Relaxed structures: In2Al2P3As

In In2Al2P3As, one As atom in 6 (next to 3 Al and 1 In) was replaced by Si, S or Ge. All runs used one cell of 48 atoms, in which the atoms and the lattice relaxed.

In2Al2P3As (R3m), relaxed in r2SCAN:
{"group": "R3m", "cell": {"a": 4.055, "c": 79.714}, "sites": [["Al", "3a", 0, 0, 0.001], ["Al", "3a", 0, 0, 0.5007], ["Al", "3a", 0, 0, 0.7498], ["Al", "3a", 0, 0, 0.8728], ["As", "3a", 0, 0, 0.1574], ["As", "3a", 0, 0, 0.9034], ["In", "3a", 0, 0, 0.1243], ["In", "3a", 0, 0, 0.2498], ["In", "3a", 0, 0, 0.3755], ["In", "3a", 0, 0, 0.6266], ["P", "3a", 0, 0, 0.0305], ["P", "3a", 0, 0, 0.2817], ["P", "3a", 0, 0, 0.4077], ["P", "3a", 0, 0, 0.5306], ["P", "3a", 0, 0, 0.6588], ["P", "3a", 0, 0, 0.7794]]}

In2Al2P3As (R3m), relaxed in PBEsol:
{"group": "R3m", "cell": {"a": 4.044, "c": 79.406}, "sites": [["Al", "3a", 0, 0, 0.0009], ["Al", "3a", 0, 0, 0.5007], ["Al", "3a", 0, 0, 0.7497], ["Al", "3a", 0, 0, 0.8728], ["As", "3a", 0, 0, 0.1573], ["As", "3a", 0, 0, 0.9035], ["In", "3a", 0, 0, 0.1243], ["In", "3a", 0, 0, 0.25], ["In", "3a", 0, 0, 0.3755], ["In", "3a", 0, 0, 0.6267], ["P", "3a", 0, 0, 0.0306], ["P", "3a", 0, 0, 0.2818], ["P", "3a", 0, 0, 0.4076], ["P", "3a", 0, 0, 0.5306], ["P", "3a", 0, 0, 0.6588], ["P", "3a", 0, 0, 0.7794]]}

In2Al2P3As (R3m), relaxed in HSE06:
{"group": "R3m", "cell": {"a": 4.054, "c": 79.647}, "sites": [["Al", "3a", 0, 0, 0.001], ["Al", "3a", 0, 0, 0.5008], ["Al", "3a", 0, 0, 0.7498], ["Al", "3a", 0, 0, 0.8728], ["As", "3a", 0, 0, 0.1574], ["As", "3a", 0, 0, 0.9035], ["In", "3a", 0, 0, 0.1243], ["In", "3a", 0, 0, 0.2499], ["In", "3a", 0, 0, 0.3755], ["In", "3a", 0, 0, 0.6266], ["P", "3a", 0, 0, 0.0306], ["P", "3a", 0, 0, 0.2817], ["P", "3a", 0, 0, 0.4076], ["P", "3a", 0, 0, 0.5306], ["P", "3a", 0, 0, 0.6588], ["P", "3a", 0, 0, 0.7794]]}

Si substituting for As (next to 3 Al and 1 In) in In2Al2P3As (R3m), 1 in 6, relaxed in r2SCAN:
48
Lattice="6.0716 3.5068 -0.0004 -6.0704 3.5048 0.0009 -2.0263 1.1699 26.6634" pbc="T T T"
Al -6.07 3.505 0.087
Al -2.023 3.505 0.086
Al 2.024 3.506 0.086
P -6.07 3.505 2.438
P -2.022 3.505 2.436
P 2.025 3.506 2.437
In -4.046 2.336 3.379
In 0.001 2.337 3.379
In -2.022 5.842 3.379
P -4.045 2.336 5.932
P 0.001 2.337 5.932
P -2.022 5.841 5.932
Al -4.046 4.673 6.646
Al 0.003 4.674 6.645
Al 4.049 4.673 6.645
P -2.024 1.183 8.995
P -4.034 4.667 8.996
P -0.012 4.668 8.995
In -6.07 3.505 9.935
In 2.025 3.506 9.934
In -2.022 3.505 10.029
As -6.072 3.507 12.577
Si -2.027 3.508 12.579
As 2.021 3.507 12.577
Al -4.024 2.349 13.38
Al -0.023 2.351 13.379
Al -2.022 5.816 13.38
P 0.006 2.334 15.78
P 2.011 5.84 15.78
P -2.026 5.856 15.781
Al -2.027 1.176 16.47
Al -4.045 4.673 16.469
Al -0.008 4.674 16.47
As -2.027 1.174 18.935
As -4.047 4.674 18.934
As -0.006 4.674 18.935
In -6.073 3.506 20.003
In -2.026 3.507 20.014
In 2.021 3.508 20.002
P -6.074 3.507 22.535
P -2.027 3.507 22.543
P 2.021 3.508 22.534
In -0.001 2.338 23.481
In -2.025 5.846 23.481
In 2.02 5.844 23.481
P -4.05 2.338 26.038
P -0.002 2.339 26.038
P -2.025 5.845 26.038

Si substituting for As (next to 3 Al and 1 In) in In2Al2P3As (R3m), 1 in 6, relaxed in PBEsol:
48
Lattice="6.0544 3.4967 -0.0005 -6.0534 3.4949 0.0009 -2.0209 1.1668 26.5558" pbc="T T T"
Al -6.053 3.495 0.084
Al -2.017 3.495 0.083
Al 2.019 3.496 0.084
P -6.053 3.495 2.434
P -2.017 3.495 2.431
P 2.019 3.496 2.433
In -4.034 2.33 3.366
In 0.001 2.33 3.367
In -2.016 5.825 3.366
P -4.034 2.33 5.907
P 0 2.331 5.908
P -2.017 5.825 5.907
Al -4.035 4.661 6.614
Al 0.003 4.661 6.613
Al 4.037 4.66 6.612
P -2.018 1.181 8.961
P -4.022 4.653 8.962
P -0.013 4.654 8.961
In -6.053 3.495 9.891
In 2.018 3.496 9.89
In -2.017 3.495 9.983
As -6.056 3.497 12.522
Si -2.021 3.498 12.524
As 2.015 3.497 12.521
Al -4.013 2.344 13.319
Al -0.025 2.345 13.318
Al -2.018 5.799 13.319
P 0.006 2.327 15.716
P -2.021 5.84 15.717
P 2.005 5.823 15.716
Al -2.021 1.174 16.397
Al -4.033 4.659 16.396
Al -0.009 4.66 16.397
As -2.021 1.172 18.861
As -4.035 4.66 18.861
As -0.007 4.661 18.861
In -6.056 3.497 19.93
In -2.021 3.497 19.943
In 2.016 3.498 19.929
P 2.015 3.498 22.45
P -6.056 3.497 22.451
P -2.021 3.498 22.46
In 0 2.331 23.389
In -2.02 5.83 23.39
In 2.014 5.827 23.389
P -4.039 2.331 25.936
P -0.002 2.332 25.935
P -2.02 5.828 25.936

Si substituting for As (next to 3 Al and 1 In) in In2Al2P3As (R3m), 1 in 6, relaxed in HSE06:
48
Lattice="6.0694 3.5063 0.0004 -6.0676 3.5031 -0.0008 -2.02 1.1662 26.6474" pbc="T T T"
Al -6.067 3.503 0.086
Al -2.022 3.504 0.085
Al 2.024 3.505 0.087
P -6.067 3.503 2.437
P -2.021 3.504 2.436
P 2.024 3.505 2.438
In -4.044 2.335 3.372
In 0.001 2.336 3.373
In -2.02 5.84 3.372
P -4.043 2.335 5.922
P 0.001 2.336 5.923
P -2.02 5.839 5.922
Al -4.044 4.672 6.635
Al 0.004 4.673 6.636
Al 4.048 4.672 6.637
P -2.023 1.18 8.987
P -4.033 4.665 8.986
P -0.009 4.667 8.987
In -6.066 3.503 9.915
In 2.024 3.504 9.916
In -2.02 3.503 10.002
As -6.068 3.51 12.561
Si -2.028 3.508 12.555
As 2.018 3.502 12.562
Al -4.013 2.342 13.379
Al -0.021 2.349 13.383
Al -2.011 5.81 13.379
P 0.008 2.332 15.778
P 2.015 5.836 15.776
P -2.021 5.852 15.775
Al -2.023 1.173 16.466
Al -4.038 4.668 16.463
Al -0.004 4.67 16.466
As -2.019 1.169 18.931
As -4.038 4.668 18.929
As 0.002 4.669 18.931
In -6.067 3.503 19.996
In -2.023 3.505 20.007
In 2.024 3.505 19.997
P -6.065 3.502 22.526
P -2.02 3.503 22.534
P 2.026 3.504 22.527
In 0.004 2.334 23.468
In -2.019 5.841 23.467
In 2.025 5.839 23.468
P -4.043 2.334 26.02
P 0.003 2.335 26.021
P -2.019 5.84 26.02

S substituting for As (next to 3 Al and 1 In) in In2Al2P3As (R3m), 1 in 6, spin-polarized, relaxed in r2SCAN:
48
Lattice="6.0717 3.5026 -0.0012 -6.0742 3.507 0.0025 -2.0328 1.1736 26.5981" pbc="T T T"
Al -6.073 3.506 0.077
Al -2.024 3.505 0.071
Al 2.024 3.503 0.075
P -6.074 3.507 2.436
P -2.025 3.505 2.428
P 2.023 3.504 2.434
In -4.048 2.34 3.364
In -0.003 2.338 3.364
In -2.027 5.84 3.364
P -4.049 2.339 5.933
P -0.002 2.337 5.933
P -2.026 5.841 5.933
Al -2.026 1.173 6.618
Al -4.048 4.673 6.62
Al -0.006 4.672 6.618
P -4.064 4.682 8.991
P 0.009 4.682 8.988
P 4.045 4.658 8.987
In -2.026 3.506 9.844
In -6.077 3.509 9.924
In 2.02 3.505 9.922
As 2.018 3.508 12.561
As -0.008 7.012 12.563
S -2.031 3.509 12.655
Al -0.021 2.348 13.39
Al -4.042 2.351 13.393
Al -2.033 5.829 13.393
P -4.045 2.346 15.742
P -0.014 2.344 15.739
P -2.031 5.834 15.742
Al -0.004 4.678 16.45
Al 4.042 4.671 16.448
Al -4.059 4.68 16.45
As -4.059 4.68 18.884
As -0.005 4.678 18.884
As 4.041 4.672 18.882
In -6.081 3.511 19.94
In -2.032 3.509 19.931
In 2.016 3.508 19.938
P -6.082 3.512 22.473
P -2.034 3.511 22.467
P 2.015 3.509 22.47
In -4.057 2.343 23.406
In -0.011 2.342 23.404
In -2.035 5.846 23.406
P -0.008 2.341 25.968
P -2.032 5.846 25.969
P 2.016 5.844 25.968

S substituting for As (next to 3 Al and 1 In) in In2Al2P3As (R3m), 1 in 6, spin-polarized, relaxed in PBEsol:
48
Lattice="6.062 3.4968 -0.0015 -6.0646 3.5014 0.0031 -2.0316 1.173 26.4331" pbc="T T T"
Al -6.063 3.501 0.074
Al -2.021 3.499 0.071
Al 2.021 3.498 0.071
P -6.065 3.502 2.432
P -2.023 3.5 2.429
P 2.019 3.499 2.429
In -4.044 2.335 3.348
In -0.002 2.333 3.347
In -2.025 5.833 3.348
P 0 2.332 5.907
P -2.024 5.835 5.907
P 2.017 5.83 5.905
Al -2.023 1.174 6.577
Al -4.04 4.664 6.58
Al -0.009 4.664 6.577
P 0.008 4.675 8.948
P 4.037 4.651 8.946
P -4.056 4.674 8.951
In -2.023 3.5 9.784
In -6.068 3.504 9.868
In 2.016 3.5 9.865
S -2.03 3.504 12.524
As 2.014 3.505 12.484
As -0.011 7 12.486
Al -0.027 2.348 13.292
Al -4.031 2.352 13.297
Al -2.033 5.813 13.297
P -4.034 2.346 15.642
P -0.021 2.344 15.638
P -2.029 5.819 15.642
Al -4.057 4.675 16.33
Al -0.001 4.673 16.33
Al 4.034 4.66 16.328
As -4.057 4.674 18.765
As -0.003 4.673 18.765
As 4.033 4.662 18.763
In -6.072 3.506 19.82
In -2.03 3.504 19.8
In 2.012 3.502 19.817
P -6.075 3.507 22.341
P -2.033 3.506 22.327
P 2.009 3.504 22.337
In -4.052 2.342 23.261
In -0.014 2.341 23.259
In -2.034 5.836 23.261
P -4.051 2.339 25.814
P -0.01 2.338 25.812
P -2.031 5.837 25.814

S substituting for As (next to 3 Al and 1 In) in In2Al2P3As (R3m), 1 in 6, spin-polarized, relaxed in HSE06:
48
Lattice="6.0717 3.506 -0.0001 -6.0713 3.5053 0.0003 -2.0246 1.1689 26.547" pbc="T T T"
Al -6.071 3.505 0.075
Al -2.023 3.505 0.071
Al 2.024 3.506 0.075
P -6.071 3.505 2.435
P -2.023 3.505 2.43
P 2.024 3.506 2.435
In -4.045 2.338 3.357
In -0.001 2.338 3.357
In -2.023 5.84 3.357
P -4.047 2.337 5.922
P -0.001 2.338 5.922
P -2.024 5.842 5.922
Al -2.024 1.173 6.61
Al -4.044 4.672 6.61
Al -0.004 4.672 6.61
P -4.059 4.681 8.98
P 0.012 4.681 8.979
P 4.048 4.661 8.979
In -2.023 3.505 9.823
In -6.071 3.505 9.908
In 2.024 3.506 9.908
As -6.072 3.506 12.539
As 2.023 3.506 12.539
S -2.025 3.506 12.608
Al -4.031 2.347 13.36
Al -0.018 2.347 13.36
Al -2.024 5.824 13.36
P -4.038 2.343 15.709
P -0.012 2.344 15.708
P -2.025 5.831 15.709
Al -4.052 4.677 16.409
Al 0.003 4.677 16.409
Al 4.047 4.671 16.409
As -4.052 4.676 18.848
As 0.003 4.677 18.848
As 4.047 4.671 18.848
In -6.072 3.506 19.898
In -2.025 3.506 19.888
In 2.023 3.506 19.898
P -6.072 3.506 22.43
P -2.025 3.506 22.424
P 2.023 3.506 22.43
In -4.047 2.338 23.358
In -0.002 2.338 23.357
In -2.024 5.842 23.358
P -4.048 2.337 25.918
P -0.001 2.338 25.918
P -2.024 5.843 25.918

Ge substituting for As (next to 3 Al and 1 In) in In2Al2P3As (R3m), 1 in 6, relaxed in r2SCAN:
48
Lattice="6.074 3.5087 -0.0005 -6.0723 3.5059 0.001 -2.0272 1.1704 26.6754" pbc="T T T"
Al -6.072 3.506 0.086
Al -2.023 3.507 0.084
Al 2.025 3.508 0.085
P -6.072 3.506 2.437
P -2.023 3.506 2.435
P 2.026 3.507 2.436
In -4.046 2.337 3.377
In 0.001 2.338 3.377
In -2.022 5.843 3.377
P -4.046 2.337 5.93
P 0 2.338 5.931
P -2.022 5.843 5.93
Al -4.048 4.676 6.643
Al 0.005 4.677 6.642
Al 4.051 4.674 6.642
P -2.024 1.179 8.993
P -4.039 4.67 8.994
P -0.008 4.672 8.993
In -6.072 3.505 9.933
In 2.026 3.507 9.932
In -2.022 3.506 10.01
As -6.074 3.51 12.58
Ge -2.029 3.51 12.589
As 2.021 3.508 12.579
Al -4.038 2.341 13.396
Al -0.009 2.344 13.395
Al -2.021 5.835 13.396
P 0.006 2.335 15.794
P 2.01 5.842 15.794
P -2.027 5.86 15.795
Al -2.028 1.177 16.485
Al -4.046 4.675 16.484
Al -0.008 4.676 16.485
As -2.028 1.176 18.948
As -4.048 4.675 18.947
As -0.007 4.676 18.948
In -6.075 3.508 20.015
In -2.027 3.509 20.028
In 2.022 3.509 20.014
P -6.076 3.508 22.547
P 2.021 3.51 22.546
P -2.028 3.509 22.556
In -0.001 2.339 23.492
In -2.026 5.849 23.493
In 2.02 5.846 23.492
P -0.003 2.34 26.049
P -2.026 5.848 26.049
P 2.022 5.847 26.049

Ge substituting for As (next to 3 Al and 1 In) in In2Al2P3As (R3m), 1 in 6, relaxed in PBEsol:
48
Lattice="6.0568 3.4984 -0.0005 -6.0555 3.4961 0.0009 -2.0216 1.1672 26.572" pbc="T T T"
Al -6.055 3.496 0.083
Al -2.018 3.497 0.081
Al 2.019 3.497 0.083
P -6.055 3.496 2.433
P -2.017 3.496 2.429
P 2.02 3.497 2.432
In -4.035 2.331 3.364
In 0.001 2.331 3.364
In -2.017 5.827 3.364
P -4.034 2.331 5.905
P -0.001 2.332 5.906
P -2.017 5.826 5.905
Al -4.038 4.663 6.61
Al 0.005 4.664 6.61
Al 4.039 4.66 6.609
P -2.019 1.176 8.958
P -4.027 4.657 8.959
P -0.009 4.658 8.958
In -6.055 3.496 9.889
In 2.02 3.497 9.888
In -2.017 3.496 9.963
As -6.057 3.499 12.524
Ge -2.023 3.5 12.535
As 2.016 3.498 12.523
Al -4.029 2.335 13.34
Al -0.009 2.337 13.339
Al -2.017 5.819 13.34
P 0.008 2.327 15.734
P -2.021 5.845 15.735
P 2.004 5.824 15.734
Al -2.022 1.175 16.417
Al -4.033 4.66 16.416
Al -0.01 4.661 16.417
As -2.022 1.174 18.88
As -4.035 4.662 18.879
As -0.008 4.662 18.88
In -6.058 3.498 19.945
In 2.016 3.499 19.944
In -2.022 3.499 19.962
P -6.059 3.498 22.466
P -2.022 3.499 22.479
P 2.016 3.499 22.465
In 0 2.332 23.405
In -2.02 5.833 23.405
In 2.014 5.829 23.405
P -0.002 2.333 25.95
P -2.021 5.831 25.951
P 2.016 5.83 25.95

Ge substituting for As (next to 3 Al and 1 In) in In2Al2P3As (R3m), 1 in 6, relaxed in HSE06:
48
Lattice="6.0727 3.5093 0.0004 -6.0699 3.5044 -0.0009 -2.0204 1.1665 26.6637" pbc="T T T"
Al -6.069 3.504 0.085
Al -2.022 3.506 0.083
Al 2.025 3.507 0.086
P -6.069 3.504 2.436
P -2.021 3.506 2.434
P 2.026 3.507 2.437
In -4.044 2.336 3.369
In 0.001 2.338 3.371
In -2.02 5.842 3.369
P -4.043 2.336 5.92
P 0.001 2.338 5.921
P -2.02 5.841 5.92
Al -4.046 4.675 6.632
Al 0.007 4.677 6.633
Al 4.051 4.673 6.634
P -2.023 1.175 8.985
P -4.038 4.67 8.984
P -0.004 4.672 8.985
In -6.068 3.504 9.914
In 2.026 3.506 9.914
In -2.02 3.505 9.978
As -6.068 3.512 12.565
Ge -2.03 3.51 12.563
As 2.019 3.503 12.566
Al -4.031 2.331 13.4
Al -0.002 2.34 13.405
Al -2.009 5.833 13.4
P 0.01 2.333 15.797
P 2.014 5.838 15.795
P -2.021 5.858 15.794
Al -2.024 1.174 16.487
Al -4.039 4.67 16.483
Al -0.004 4.673 16.487
As -4.039 4.67 18.948
As -2.02 1.172 18.95
As 0 4.672 18.95
In -6.069 3.504 20.011
In -2.023 3.506 20.026
In 2.026 3.507 20.012
P -6.067 3.503 22.542
P 2.027 3.506 22.542
P -2.02 3.505 22.552
In 0.005 2.335 23.483
In -2.019 5.845 23.483
In 2.027 5.843 23.483
P 0.004 2.336 26.036
P -2.018 5.843 26.036
P 2.028 5.843 26.036
